Tetragonal CrRu6Sn from first principles

This crystal was built from CrRh6Sn (P4/mmm) by replacing Rh by Ru.

How was it computed?
Structure relaxed by PBEsol in the program Quantum ESPRESSO. Relaxed separately: the machine-learned potential PET-OMat-S, r2SCAN (GPAW) and rVV10 (VASP).

Computing times, on virtual CPUs of a shared Intel Xeon server
Method | k-points | One run
PBEsol (Quantum ESPRESSO) | 9×9×5 | 90 s on 8 CPUs
rVV10 (VASP) | 9×9×5 | not given
r2SCAN (GPAW) | 9×9×5 | not given
MS1 (VASP) | 9×9×5 | not given
PET-OMat-S | n/a | under 1 s on 1 CPU
PBEsol+DMFT (w2dynamics) | 12×12×6 | not given
One run is the wall time to compute the 8-atom cell from scratch, at fixed geometry with those k-points, plus any analysis of its bands, orbitals and charges, which differs between methods. DMFT's k-points and times are for primitive cells, which can have fewer atoms, and one run covers its bands and all the iterations of its loop.

The properties listed below are for a state with no moment on Cr. The density of states is a broadened average over interpolated bands, and can be 20% or more from the value at the Fermi level itself.

Where are the atoms?
The crystal is tetragonal (P4/mmm). Its primitive cell in extended XYZ format, in Å:
8
Lattice="3.8058 0 0 0 3.8058 0 0 0 7.6606" pbc="T T T"
Cr 0 0 0
Ru 1.903 1.903 0
Ru 1.903 1.903 3.83
Ru 0 1.903 1.767
Ru 0 1.903 5.893
Ru 1.903 0 1.767
Ru 1.903 0 5.893
Sn 0 0 3.83

What does the calculation predict?
Property | Method and value
Formation energy (eV/atom) | PBEsol gives 0.142, PET-OMat-S gives 0.145, r2SCAN gives 0.183, rVV10 gives 0.152
Volume per atom (Å³) | PBEsol gives 13.87, PET-OMat-S gives 14.40, r2SCAN gives 14.15, rVV10 gives 14.73
Bulk modulus (GPa) | PET-OMat-S gives 234
Density of states at E_F (states/eV per atom) | PBEsol gives 1.29, r2SCAN gives 1.27, rVV10 gives 1.44

It has no band gap in PBEsol, and the states at the Fermi level are mainly Ru d. Dynamical mean-field theory (PBEsol+DMFT in w2dynamics; U = 4.5 eV and J = 0.7 eV on Cr d; U = 4.7 eV and J = 0.62 eV on Ru d) describes the paramagnet at 600 K. Such results depend on U and J. The paramagnet is a Fermi liquid. It has a mass enhancement of 1.3 and no large unscreened d moment.

What is known of its stability?
At 0 K, PET-OMat-S finds no imaginary vibration in a supercell of 32 atoms. In PBEsol it is unstable against its elements.